Relaxed structures: HfSnO4

One point defect at a time was put into HfSnO4: O vacancy (next to 1 Hf and 2 Sn); Hf-on-Sn antisite. The perfect cell has 24 atoms. Its lattice was held, and the atoms relaxed.

A neutral O vacancy (next to 1 Hf and 2 Sn) in HfSnO4 (Cmmm), 24-atom cell, relaxed in PBEsol (Quantum ESPRESSO):
{"group": "Imm2", "cell": {"a": 6.772, "b": 12.79, "c": 6.824}, "sites": [["Hf", "2a", 0, 0, 0.008], ["Hf", "2b", 0, 0.5, 0.9831], ["Hf", "4d", 0, 0.2496, 0.9956], ["O", "2a", 0, 0, 0.3114], ["O", "2a", 0, 0, 0.7009], ["O", "2b", 0, 0.5, 0.7009], ["O", "4d", 0, 0.2445, 0.3019], ["O", "4d", 0, 0.2569, 0.6915], ["O", "8e", 0.1919, 0.1248, 0.9951], ["O", "8e", 0.1921, 0.3769, 0.0152], ["Sn", "4d", 0, 0.126, 0.5087], ["Sn", "4d", 0, 0.3801, 0.4771]]}
